Relaxed structures: GaS

Biaxial strain was applied to a sheet of GaS in its plane. Positive strain is tensile. Only the atoms relaxed in the strained cells.

A sheet of GaS, +2.4% biaxial strain in its plane, relaxed in PBE (GPAW):
4
Lattice="3.7296 0 0 -1.8648 3.2299 0 0 0 17.5121" pbc="T T F"
S 1.865 1.077 6.463
Ga 0 2.153 7.515
Ga 0 2.153 9.997
S 1.865 1.077 11.049

A sheet of GaS, +4.8% biaxial strain in its plane, relaxed in PBE (GPAW):
4
Lattice="3.817 0 0 -1.9085 3.3056 0 0 0 17.5121" pbc="T T F"
S 1.908 1.102 6.505
Ga 0 2.204 7.514
Ga 0 2.204 9.998
S 1.908 1.102 11.007
